Relaxed structures: MoN

A uniaxial stress strained MoN along [11-20]. Positive strain is tensile. The atoms and the rest of the lattice relaxed, so that the only stress is the imposed one.

MoN (P63/mmc), +1% uniaxial strain along [11-20], relaxed in PBEsol (VASP):
{"group": "Cmcm", "cell": {"a": 2.861, "b": 4.894, "c": 5.627}, "sites": [["Mo", "4a", 0, 0, 0], ["N", "4c", 0, 0.335, 0.25]]}

MoN (P63/mmc), +2% uniaxial strain along [11-20], relaxed in PBEsol (VASP):
{"group": "Cmcm", "cell": {"a": 2.889, "b": 4.88, "c": 5.615}, "sites": [["Mo", "4a", 0, 0, 0], ["N", "4c", 0, 0.3366, 0.25]]}

MoN (P63/mmc), +3% uniaxial strain along [11-20], other dimensions held, relaxed in PBEsol (VASP):
{"group": "Cmcm", "cell": {"a": 2.918, "b": 4.907, "c": 5.639}, "sites": [["Mo", "4a", 0, 0, 0], ["N", "4c", 0, 0.337, 0.25]]}
